Tetragonal Ba2CoBiO6 from first principles

The starting structure is that of Sr2MnSbO6 (I4mm), with Mn replaced by Co, Sb replaced by Bi, and Sr replaced by Ba.

Method
VASP relaxed the atoms and the lattice in PBE+U, with PBE PAW potentials (O, Co, Ba_sv_GW, Bi), a 520 eV cutoff, Gaussian smearing of 0.05 eV, U = 3.32 eV on Co d and 4×4×3 k-points along the computed cell's own vectors. r2SCAN was run once at that geometry, with no U, from the same starting spins. The spins are collinear and spin–orbit coupling is left out, so no moment has an orbital part. An atom's moment is the part within a sphere round it, so the atoms' moments needn't add up to the cell's. In a test, such moments on V to Ni lay typically 0.2 to 0.4 μB from measured ordered moments. In a test, a search of spin orders like the one below ended with antiparallel spins for three in four known antiferromagnets, and with parallel ones for seven in eight ferromagnets.

Computing times, on virtual CPUs of a shared server
Method | k-points | Work | Runs | Total CPU time
PBE+U (VASP) | 4×4×3 | 1 cell of 20 atoms, relaxed | 40 | 25 h
r2SCAN (VASP) | 4×4×3 | 1 cell of 20 atoms, fixed geometry | 1 | 48 min
A total includes any relaxation, mostly from another method's geometry, and further runs for band edges, spin states, other properties or references, whose cells and meshes can differ.

A machine-learned potential finds that the relaxed structure, once disturbed, distorts and gains about 18 meV per atom or more. In a metal, r2SCAN tends to overstate moments. The PBE+U formation energy is against the pure elements, each relaxed by the same method but with no U on Co. It includes the fitted corrections of Wang et al. (2021) that the Materials Project uses: −0.687 eV for each O and −1.638 eV for each Co. In a test on known compounds, such values lay typically 0.05 eV per atom from measured enthalpies, and over 0.18 in one case of ten. It doesn't show whether the crystal is stable against other compounds.

Structure
The crystal is tetragonal (I4/mmm). Its 20-atom cell in fractional coordinates:
a, b, c = 6.002, 6.002, 8.105 Å; α, β, γ = 90°, 90°, 90°
O 0.4906 0.4906 0
O 0.9926 0.4906 0
O 0.2416 0.2416 0.7714
O 0.4906 0.9926 0
O 0.9926 0.9926 0
O 0.7416 0.7416 0.7286
O 0.9906 0.9906 0.5
O 0.4926 0.9906 0.5
O 0.7416 0.7416 0.2714
O 0.9906 0.4926 0.5
O 0.4926 0.4926 0.5
O 0.2416 0.2416 0.2286
Co 0.2416 0.2416 0
Co 0.7416 0.7416 0.5
Ba 0.7416 0.2416 0.75
Ba 0.2416 0.7416 0.75
Ba 0.2416 0.7416 0.25
Ba 0.7416 0.2416 0.25
Bi 0.7416 0.7416 0
Bi 0.2416 0.2416 0.5

Spin moments in μB, in the same order of atoms:
PBE+U: 0.02 0.02 0.13 0.02 0.02 −0.13 −0.02 −0.02 −0.13 −0.02 −0.02 0.13 2.91 −2.91 0.00 0.00 0.00 0.00 0.03 −0.03
r2SCAN: 0.02 0.02 0.16 0.02 0.02 −0.16 −0.02 −0.02 −0.16 −0.02 −0.02 0.16 2.83 −2.83 0.00 0.00 0.00 0.00 0.04 −0.04

Results
Property | Method and value
Net spin moment of the 20-atom cell | PBE+U gives 0.00 μB, r2SCAN gives 0.00 μB
Formation energy | PBE+U gives −2.119 eV/atom
Volume | PBE+U gives 14.60 Å³ per atom

In PBE+U the state given has antiparallel spins that cancel, and no gap or one of under 0.1 eV. Its spins started with sizes of 4 μB on Co. The cell was doubled to hold this order. The crystal was first relaxed from a start with parallel spins, and two other patterns of signs were then tried at that geometry. The lower lay 484 meV per atom of Co below the first state, so it was relaxed in its turn and is the one given. The first had parallel spins, with a net moment of 8.27 μB for this cell. An order that wasn't tried may lie lower. The same was done from low starting moments on Co, which ended 40 meV per atom higher, with up to 2.0 μB on Co. The relaxation kept the symmetry of the atoms and their starting spins. Any distortions of under 0.02 Å were then averaged out. The crystal started in the space group I4mm and ended in I4/mmm. That change may belong to this one state at 0 K, and need not be seen in a sample.